Computed properties of Ti2FeIr2CoAl2 (P-4m2)

The starting structure is a calculated one from the Open Quantum Materials Database.

Method
We optimised the atoms and lattice with plane-wave PBEsol in our DFT code, keeping the symmetry. We then ran r2SCAN (VASP) on the result. For comparison we relaxed it with the hybrid HSE06 (our DFT code) and the machine-learned potential MACE-MPA-0.

Computing times, on virtual CPUs of a shared Intel Xeon server
Method | k-points | One run
PBEsol (our DFT code) | 10×10×7 | 2.4 min on 2 CPUs
r2SCAN (VASP) | 10×10×7 | not given
MVS (VASP) | 10×10×7 | not given
HSE06 (our DFT code) | 8×8×6 | 2.9 min on 12 CPUs
MACE-MPA-0 | n/a | under 1 s on 1 CPU
PBEsol+DMFT (w2dynamics) | 10×10×8 | not given
One run is the wall time to compute the 8-atom cell from scratch, at fixed geometry with those k-points, plus any analysis of its bands, orbitals and charges, which differs between methods. DMFT's k-points and times are for primitive cells, which can have fewer atoms, and one run covers its bands and all the iterations of its loop.

HSE06 tends to make a metal's bands too wide and its moments too large, so a GGA is often nearer to measurement. The density of states is a broadened average over interpolated bands, and can be 20% or more from the value at the Fermi level itself. The spins were started parallel, and another order may lie lower.

Structure
The crystal is tetragonal (P-4m2). Its primitive cell in fractional coordinates:
a, b, c = 4.196, 4.196, 5.94 Å; α, β, γ = 90°, 90°, 90°
Al 0 0.5 0.7488
Al 0.5 0 0.2512
Ti 0 0.5 0.2487
Ti 0.5 0 0.7513
Fe 0 0 0
Co 0.5 0.5 0.5
Ir 0.5 0.5 0
Ir 0 0 0.5

Properties
Property | PBEsol | HSE06 | MACE-MPA-0 | r2SCAN
Formation energy (eV/atom) | −0.817 | −0.919 | −0.779 | n/a
Spin moment per atom (μB) | 0.11 | 0.12 | n/a | 0.12
Volume per atom (Å³) | 13.07 | 13.29 | 13.55 | n/a
Bulk modulus (GPa) | n/a | n/a | 210 | n/a
Density of states at E_F (states/eV per atom) | 0.33 | 0.11 | n/a | 0.14

It has no band gap in PBEsol. It has none in HSE06 either. Dynamical mean-field theory (PBEsol+DMFT in w2dynamics; U = 7.3 eV and J = 0.88 eV on Co d; U = 6.6 eV and J = 0.82 eV on Fe d; U = 3.7 eV and J = 0.57 eV on Ti d) describes the paramagnet at 600 K. Such results depend on U and J. The paramagnet is a metal whose quasiparticles are damped, so its mass enhancement is rough. It has a mass enhancement of 1.8 and no large unscreened d moment.

Stability
At 0 K, MACE-MPA-0 finds no imaginary vibration in a supercell of 64 atoms.